Relaxed structures: S

In pure S, one S atom in 27 was replaced by As, Se or Sb. All runs used one cell of 27 atoms, in which the atoms and the lattice relaxed.

S (P3221), relaxed in PBE (GPAW) (doubtful):
{"group": "P3_221", "cell": {"a": 5.087, "c": 4.422}, "sites": [["S", "3a", 0, 0.8334, "1/3"]]}

As substituting for S in S (P3221), 1 in 27, spin-polarized, relaxed in PBE (GPAW) (doubtful):
27
Lattice="7.751 -4.5062 4.4259 0.027 -8.9657 -4.4259 7.7016 4.4465 -4.3975" pbc="T T T"
As 7.344 -3.848 -7.351
S 8.226 -5.163 -5.726
S 12.463 -5.31 -4.389
S 9.996 -0.857 -4.436
S 4.773 -0.753 -4.39
S 6.789 -4.995 -4.231
S 9.818 -8.286 -2.979
S 4.687 -8.289 -2.936
S 12.484 -3.83 -2.925
S 2.223 -3.69 -2.901
S 7.429 -3.572 -2.875
S 9.941 0.573 -2.925
S 4.791 0.752 -2.943
S 5.999 -9.027 -1.489
S 11.115 -8.922 -1.487
S 13.775 -4.552 -1.462
S 3.532 -4.481 -1.491
S 8.608 -4.544 -1.459
S 11.152 -0.19 -1.414
S 6.008 0.023 -1.438
S 0.314 -0.75 -0.154
S 9.875 -9.638 0.034
S 7.338 -5.278 0.006
S 9.821 -0.85 0.038
S 4.682 -0.742 -0.015
S 7.086 -3.77 1.421
S 8.639 -3.927 2.778

Se substituting for S in S (P3221), 1 in 27, relaxed in PBE (GPAW) (doubtful):
27
Lattice="7.6195 -4.3682 4.4148 -0.0268 -8.7828 -4.4148 7.7175 4.4557 -4.4963" pbc="T T T"
Se 7.168 -3.44 -7.43
S 8.516 -4.313 -5.879
S 12.388 -5.083 -4.509
S 4.722 -0.723 -4.466
S 9.829 -0.66 -4.5
S 7.225 -5.039 -4.434
S 4.667 -8.043 -2.955
S 9.773 -7.994 -2.988
S 2.119 -3.646 -2.962
S 12.375 -3.63 -3.016
S 4.714 0.751 -2.995
S 9.817 0.802 -3.016
S 7.251 -3.591 -2.943
S 5.94 -8.787 -1.483
S 11.03 -8.734 -1.502
S 3.384 -4.377 -1.477
S 8.516 -4.369 -1.491
S 13.627 -4.368 -1.522
S 5.971 0.029 -1.502
S 11.076 0.06 -1.531
S 14.897 -0.63 -0.153
S 9.8 -0.672 -0.058
S 9.751 -9.473 -0.033
S 7.227 -5.114 -0.044
S 4.691 -0.71 -0.033
S 7.186 -3.629 1.408
S 8.453 -4.33 2.899

Sb substituting for S in S (P3221), 1 in 27, spin-polarized, relaxed in PBE (GPAW) (doubtful):
27
Lattice="7.7238 -4.5235 4.4282 0.0556 -8.9508 -4.4282 7.6792 4.4336 -4.4399" pbc="T T T"
Sb 7.287 -3.744 -7.391
S 8.175 -5.246 -5.655
S 9.973 -0.879 -4.475
S 12.43 -5.314 -4.432
S 4.773 -0.745 -4.418
S 6.729 -4.979 -4.185
S 4.683 -8.299 -2.954
S 9.833 -8.298 -3.003
S 12.453 -3.837 -2.963
S 9.919 0.552 -2.963
S 4.799 0.751 -2.959
S 2.223 -3.709 -2.911
S 7.434 -3.569 -2.856
S 5.991 -9.025 -1.495
S 11.115 -8.939 -1.502
S 8.613 -4.575 -1.466
S 13.743 -4.556 -1.493
S 3.53 -4.497 -1.494
S 11.131 -0.21 -1.45
S 6.003 0.008 -1.45
S 0.409 -0.747 -0.258
S 9.861 -9.663 0.016
S 7.332 -5.315 -0.019
S 9.806 -0.873 0.009
S 4.668 -0.762 -0.035
S 7.05 -3.79 1.371
S 8.624 -3.885 2.7
